Relaxed structures: LaNi2B2C

In LaNi2B2C, every Ni atom was replaced by Rh or Pt. Each began in the structure of LaNi2B2C, and the atoms and the lattice relaxed within its symmetry.

LaNi2B2C (I4/mmm), relaxed in PBE (VASP):
{"group": "I4/mmm", "cell": {"a": 3.789, "c": 9.837}, "sites": [["B", "4e", 0, 0, 0.3482], ["C", "2b", 0, 0, 0.5], ["La", "2a", 0, 0, 0], ["Ni", "4d", 0, 0.5, 0.25]]}

LaRh2B2C (I4/mmm), relaxed in PBE (VASP):
{"group": "I4/mmm", "cell": {"a": 3.896, "c": 10.342}, "sites": [["B", "4e", 0, 0, 0.3545], ["C", "2b", 0, 0, 0.5], ["La", "2a", 0, 0, 0], ["Rh", "4d", 0, 0.5, 0.25]]}

LaPt2B2C (I4/mmm), relaxed in PBE (VASP):
{"group": "I4/mmm", "cell": {"a": 3.897, "c": 10.764}, "sites": [["B", "4e", 0, 0, 0.3619], ["C", "2b", 0, 0, 0.5], ["La", "2a", 0, 0, 0], ["Pt", "4d", 0, 0.5, 0.25]]}

LaRh2B2C (I4/mmm), held on the lattice of LaNi2B2C, relaxed in PBE (VASP):
{"group": "I4/mmm", "cell": {"a": 3.789, "c": 9.837}, "sites": [["B", "4e", 0, 0, 0.3512], ["C", "2b", 0, 0, 0.5], ["La", "2a", 0, 0, 0], ["Rh", "4d", 0, 0.5, 0.25]]}
